Relaxed structures: Na4BeAlSi4O12Cl

One point defect at a time was put into Na4BeAlSi4O12Cl: Si vacancy; Si interstitial. The perfect cell has 46 atoms. Its lattice was held, and the atoms relaxed.

Na4BeAlSi4O12Cl (I-4), relaxed in r2SCAN:
{"group": "I-4", "cell": {"a": 8.622, "c": 8.87}, "sites": [["Al", "2b", 0, 0, 0.5], ["Be", "2a", 0, 0, 0], ["Cl", "2d", 0, 0.5, 0.75], ["Na", "8g", 0.1543, 0.3016, 0.9323], ["O", "8g", 0.0386, 0.8475, 0.1009], ["O", "8g", 0.0784, 0.1475, 0.3874], ["O", "8g", 0.1329, 0.6508, 0.3092], ["Si", "8g", 0.0141, 0.2464, 0.2459]]}

Na4BeAlSi4O12Cl (I-4), relaxed in PBEsol:
{"group": "I-4", "cell": {"a": 8.645, "c": 8.895}, "sites": [["Al", "2b", 0, 0, 0.5], ["Be", "2a", 0, 0, 0], ["Cl", "2d", 0, 0.5, 0.75], ["Na", "8g", 0.1536, 0.3025, 0.9311], ["O", "8g", 0.0395, 0.8477, 0.1006], ["O", "8g", 0.0789, 0.1477, 0.3877], ["O", "8g", 0.1332, 0.6508, 0.3101], ["Si", "8g", 0.0137, 0.2462, 0.2458]]}

Na4BeAlSi4O12Cl (I-4), relaxed in HSE06:
{"group": "I-4", "cell": {"a": 8.647, "c": 8.888}, "sites": [["Al", "2b", 0, 0, 0.5], ["Be", "2a", 0, 0, 0], ["Cl", "2d", 0, 0.5, 0.75], ["Na", "8g", 0.1554, 0.3012, 0.9323], ["O", "8g", 0.0375, 0.8475, 0.101], ["O", "8g", 0.0758, 0.1482, 0.3878], ["O", "8g", 0.1336, 0.6507, 0.3073], ["Si", "8g", 0.0134, 0.2465, 0.2458]]}

A neutral Si vacancy in Na4BeAlSi4O12Cl (I-4), 46-atom cell, spin-polarized, relaxed in r2SCAN:
45
Lattice="0 8.6218 0 8.6218 0 0 0 0 -8.8699" pbc="T T T"
Na 6.058 7.376 -8.277
O 0.396 1.468 -8.221
Na 2.657 1.359 -8.046
O 3.088 3.677 -7.928
O 5.57 5.096 -7.892
O 8.332 7.33 -7.928
O 7.118 3.295 -7.402
O 1.216 5.353 -7.156
Si 2.146 4.071 -6.68
Si 0.129 6.481 -6.652
Si 6.378 4.529 -6.603
Cl 4.322 8.497 -6.593
O 1.339 2.705 -6.253
O 7.436 5.668 -6.078
O 0.726 7.344 -5.42
O 5.552 4.041 -5.35
O 2.882 4.528 -5.329
O 7.769 1.28 -5.152
Na 5.569 1.769 -5.129
Na 2.957 6.829 -5
Be 4.235 4.276 -4.428
Al 0.071 8.605 -4.389
Na 1.626 2.916 -3.917
Na 6.848 5.637 -3.802
O 4.543 5.621 -3.57
O 3.966 2.954 -3.548
O 1.299 0.69 -3.361
O 7.401 7.915 -3.415
O 5.636 1.135 -2.74
O 3.016 7.515 -2.708
Cl 0.047 4.391 -2.279
Si 4.173 6.445 -2.266
Si 4.47 2.192 -2.25
Si 6.516 8.485 -2.192
Si 2.172 0.167 -2.113
O 5.483 7.286 -1.736
O 3.228 1.317 -1.61
O 5.065 3.103 -1.054
O 3.626 5.606 -1.008
O 7.311 0.283 -0.879
O 1.369 8.331 -0.812
Na 7.423 2.614 -0.668
Na 1.348 6.004 -0.564
Al 4.345 4.342 -0.048
Be 0.005 8.585 -0.003

A neutral Si vacancy in Na4BeAlSi4O12Cl (I-4), 46-atom cell, spin-polarized, relaxed in PBEsol:
45
Lattice="0 8.6455 0 8.6455 0 0 0 0 -8.8952" pbc="T T T"
O 0.464 1.453 -8.448
Na 6.016 7.293 -8.277
Na 2.698 1.42 -8.143
O 8.287 7.395 -7.951
O 3.093 3.691 -7.916
O 5.73 4.939 -7.942
O 1.298 5.512 -7.218
O 7.479 3.154 -7.139
Si 2.119 4.166 -6.705
Si 0.127 6.555 -6.684
Cl 4.281 8.539 -6.661
Si 6.552 4.415 -6.62
O 1.103 2.91 -6.337
O 7.513 5.667 -6.095
O 0.722 7.427 -5.451
O 5.596 4.037 -5.388
O 2.894 4.554 -5.345
Na 5.568 1.757 -5.183
O 7.719 1.326 -5.028
Na 2.961 6.869 -5.024
Be 4.266 4.283 -4.467
Al 0.048 0.014 -4.397
Na 1.552 2.954 -3.959
Na 6.884 5.635 -3.827
O 3.952 2.969 -3.571
O 4.571 5.626 -3.583
O 1.334 0.691 -3.407
O 7.44 7.924 -3.387
O 5.61 1.115 -2.799
O 2.984 7.471 -2.678
Si 4.459 2.184 -2.278
Si 4.197 6.431 -2.257
Cl 0.019 4.408 -2.238
Si 6.51 8.523 -2.201
Si 2.166 0.151 -2.138
O 5.493 7.306 -1.732
O 3.224 1.293 -1.62
O 5.057 3.052 -1.044
O 3.689 5.594 -0.97
O 7.267 0.336 -0.865
O 1.316 8.348 -0.839
Na 1.389 6.005 -0.607
Na 7.376 2.725 -0.529
Al 4.398 4.31 -0.009
Be 8.576 8.613 -0.026

A neutral Si vacancy in Na4BeAlSi4O12Cl (I-4), 46-atom cell, spin-polarized, relaxed in HSE06:
45
Lattice="0 8.6472 0 8.6472 0 0 0 0 -8.8882" pbc="T T T"
Na 6.083 7.427 -8.29
O 0.462 1.358 -8.243
Na 2.673 1.377 -8.099
O 8.354 7.345 -7.966
O 3.092 3.716 -7.917
O 5.551 5.128 -7.907
O 7.102 3.334 -7.444
O 1.256 5.425 -7.165
Si 2.207 4.19 -6.667
Si 0.122 6.521 -6.681
Si 6.373 4.573 -6.63
Cl 4.331 8.568 -6.624
O 1.373 2.884 -6.098
O 7.462 5.685 -6.122
O 5.586 4.062 -5.364
O 0.703 7.358 -5.43
O 2.94 4.604 -5.313
O 7.73 1.202 -5.197
Na 5.562 1.787 -5.128
Na 2.978 6.919 -5.024
Be 4.294 4.311 -4.416
Al 0.036 8.601 -4.393
Na 1.678 2.94 -3.784
Na 6.909 5.635 -3.808
O 4.611 5.642 -3.572
O 4.01 2.984 -3.542
O 1.302 0.665 -3.422
O 7.392 7.92 -3.421
O 3.052 7.528 -2.758
O 5.628 1.12 -2.732
Si 4.195 6.458 -2.279
Si 2.165 0.129 -2.169
Si 4.469 2.183 -2.248
Cl 0.009 4.351 -2.235
Si 6.516 8.492 -2.193
O 3.19 1.315 -1.668
O 5.48 7.304 -1.719
O 5.031 3.069 -1.02
O 3.626 5.597 -1.044
O 7.323 0.259 -0.897
O 1.341 8.273 -0.914
Na 7.488 2.524 -0.609
Na 1.33 6.006 -0.592
Al 4.347 4.356 -0.054
Be 0.025 8.603 -0.04

A neutral Si interstitial in Na4BeAlSi4O12Cl (I-4), 46-atom cell, spin-polarized, relaxed in r2SCAN:
47
Lattice="0 8.6218 0 8.6218 0 0 0 0 -8.8699" pbc="T T T"
Na 6.342 6.919 -8.646
Na 2.563 1.381 -8.377
O 0.325 1.341 -8.012
O 8.373 7.317 -7.965
O 3.016 3.624 -7.9
O 5.586 4.943 -7.888
O 7.264 3.107 -7.184
O 1.374 5.496 -7.173
Si 4.724 8.324 -6.868
Si 8.491 2.122 -6.712
Si 0.161 6.488 -6.683
Si 2.189 4.179 -6.63
Si 6.438 4.409 -6.629
O 1.076 3.077 -6.155
O 7.521 5.563 -6.19
Cl 3.263 0.86 -5.721
O 7.996 1.266 -5.442
O 0.67 7.304 -5.39
O 5.65 4.006 -5.316
O 3.002 4.57 -5.331
Na 2.902 6.783 -4.975
Na 5.798 1.802 -4.946
Be 4.322 4.312 -4.437
Al 0.006 8.61 -4.439
Na 6.893 5.671 -3.907
Na 1.717 2.982 -3.837
O 4.621 5.656 -3.592
O 4.009 3.055 -3.487
O 7.317 7.942 -3.497
O 1.204 0.681 -3.373
O 5.66 1.189 -2.735
O 2.96 7.445 -2.747
Si 4.174 6.434 -2.29
Si 2.12 0.115 -2.177
Si 4.453 2.193 -2.243
Cl 8.577 4.361 -2.182
Si 6.506 8.502 -2.225
O 5.436 7.342 -1.769
O 3.186 1.284 -1.74
O 4.992 2.998 -0.956
O 3.671 5.556 -1.033
O 7.357 0.249 -0.942
O 1.372 8.301 -0.852
Na 7.276 2.529 -0.602
Na 1.409 6.036 -0.585
Be 0.038 0 -0.003
Al 4.304 4.289 -0.006

A neutral Si interstitial in Na4BeAlSi4O12Cl (I-4), 46-atom cell, spin-polarized, relaxed in PBEsol:
47
Lattice="0 8.6455 0 8.6455 0 0 0 0 -8.8952" pbc="T T T"
Na 6.271 7.041 -8.631
Na 2.568 1.379 -8.398
O 0.323 1.332 -8.035
O 8.371 7.322 -8.028
O 3.034 3.636 -7.931
O 5.618 4.974 -7.94
O 7.283 3.122 -7.218
O 1.371 5.514 -7.213
Si 8.512 2.13 -6.737
Si 2.198 4.196 -6.661
Si 6.452 4.433 -6.662
Si 0.148 6.513 -6.728
Si 4.966 8.074 -6.406
O 1.094 3.075 -6.185
O 7.535 5.589 -6.202
Cl 3.331 0.824 -5.88
O 8.01 1.298 -5.443
O 0.66 7.348 -5.439
O 5.649 4.034 -5.348
O 2.997 4.588 -5.344
Na 5.816 1.853 -4.952
Na 2.817 6.773 -4.942
Al 0.007 0.002 -4.463
Be 4.321 4.32 -4.459
Na 1.718 2.979 -3.876
Na 6.898 5.698 -3.915
O 4.628 5.632 -3.572
O 4.006 3.033 -3.535
O 7.374 7.958 -3.484
O 1.237 0.692 -3.416
O 5.687 1.204 -2.759
O 2.962 7.458 -2.762
Si 4.463 2.199 -2.266
Si 4.184 6.452 -2.289
Si 2.126 0.117 -2.194
Cl 8.619 4.358 -2.238
Si 6.531 8.536 -2.234
O 5.45 7.374 -1.779
O 3.207 1.276 -1.729
O 5.004 3.025 -0.982
O 3.664 5.605 -1.009
O 7.357 0.284 -0.932
O 1.359 8.33 -0.868
Na 7.307 2.575 -0.631
Na 1.372 6.047 -0.622
Be 0.022 0.003 -0.014
Al 4.318 4.316 -0.016

A neutral Si interstitial in Na4BeAlSi4O12Cl (I-4), 46-atom cell, spin-polarized, relaxed in HSE06:
47
Lattice="0 8.6472 0 8.6472 0 0 0 0 -8.8882" pbc="T T T"
Na 6.309 6.994 -8.649
Na 2.543 1.418 -8.413
O 0.303 1.335 -8.024
O 8.391 7.323 -8.01
O 3.028 3.669 -7.923
O 5.625 4.944 -7.929
O 7.283 3.114 -7.184
O 1.374 5.524 -7.177
Si 8.517 2.133 -6.727
Si 2.195 4.204 -6.65
Si 6.457 4.427 -6.652
Si 0.147 6.511 -6.715
Si 4.918 8.125 -6.519
O 1.093 3.084 -6.204
O 7.537 5.583 -6.221
Cl 3.312 0.838 -5.894
O 8.041 1.3 -5.436
O 0.635 7.34 -5.425
O 5.654 4.045 -5.343
O 2.997 4.575 -5.339
Na 5.828 1.849 -4.939
Na 2.823 6.774 -4.935
Al 0.006 0 -4.455
Be 4.325 4.322 -4.452
Na 1.73 2.965 -3.877
Na 6.892 5.715 -3.922
O 4.615 5.642 -3.571
O 4.028 3.037 -3.521
O 7.361 7.989 -3.488
O 1.238 0.66 -3.406
O 5.68 1.2 -2.729
O 2.972 7.46 -2.732
Si 4.46 2.197 -2.259
Si 4.193 6.454 -2.287
Si 2.13 0.112 -2.187
Cl 8.619 4.361 -2.22
Si 6.529 8.538 -2.229
O 3.198 1.28 -1.751
O 5.461 7.367 -1.796
O 4.977 3.015 -0.973
O 3.697 5.603 -1.012
O 7.364 0.261 -0.937
O 1.365 8.347 -0.865
Na 7.288 2.555 -0.611
Na 1.401 6.06 -0.6
Be 0.024 0.001 -0.009
Al 4.321 4.315 -0.012
